Crystal record: CsRbTlSb (Imm2)

The starting structure is a calculated one from the Alexandria database (agm005189937).

How was it computed?
Our DFT code relaxed the cell in PBEsol, with our DFT code's soft PAW datasets, plane waves to 420 eV, Gaussian smearing of 0.02 eV. A copy was also relaxed with the machine-learned potential PET-OMat-S and r2SCAN (VASP).

Computing times, on virtual CPUs of a shared AMD EPYC server
Method | k-points | One run
PBEsol (our DFT code) | 7×7×7 | 52 s on 1 CPU
MS-B86bl (VASP) | 7×7×7 | not given
r2SCAN (VASP) | 7×7×7 | not given
HSE06 (our DFT code) | 4×4×4 | 75 s on 1 CPU
PET-OMat-S | n/a | under 1 s on 1 CPU
One run is the wall time to compute the 4-atom cell from scratch, at fixed geometry with those k-points, plus any analysis of its bands, orbitals and charges, which differs between methods. Semilocal runs correct the energies, forces and stresses of HSE06 (our DFT code) for a coarse k-mesh, and a single run's time leaves them out.

Spin-orbit coupling is left out of the properties listed below, though the crystal holds Sb and Tl.

What does the calculation predict?
Band gap (eV): PBEsol gives 0.00, r2SCAN gives 0.18
Formation energy (eV/atom): PBEsol gives −0.321, PET-OMat-S gives −0.309, r2SCAN gives −0.450
Volume per atom (Å³): PBEsol gives 41.62, PET-OMat-S gives 45.45, r2SCAN gives 43.91
Bulk modulus (GPa): PBEsol gives 13, PET-OMat-S gives 10, r2SCAN gives 14
Shear modulus (GPa): PBEsol gives 7, PET-OMat-S gives 4, r2SCAN gives 6
Debye temperature from elasticity (K): PBEsol gives 108, PET-OMat-S gives 88, r2SCAN gives 105
Highest TO phonon at Γ (cm⁻¹): PBEsol gives 115, PET-OMat-S gives 105, r2SCAN gives 119

It has no band gap in PBEsol.

What is known of its stability?
At 0 K, PBEsol finds no imaginary vibration at the zone centre, though PET-OMat-S finds a vibration that is very soft or unstable.

Where are the atoms?
The crystal is orthorhombic (Imm2). Its primitive cell in POSCAR format:
CsRbTlSb
1.0
-4.6131 0 0
0 6.2099 0
2.3066 -3.105 -5.8118
Rb Sb Cs Tl
1 1 1 1
Direct
0.8121 0.3121 0.6243
0.5691 0.5691 0.1381
0.9986 0.9986 0.9973
0.2305 0.7305 0.4609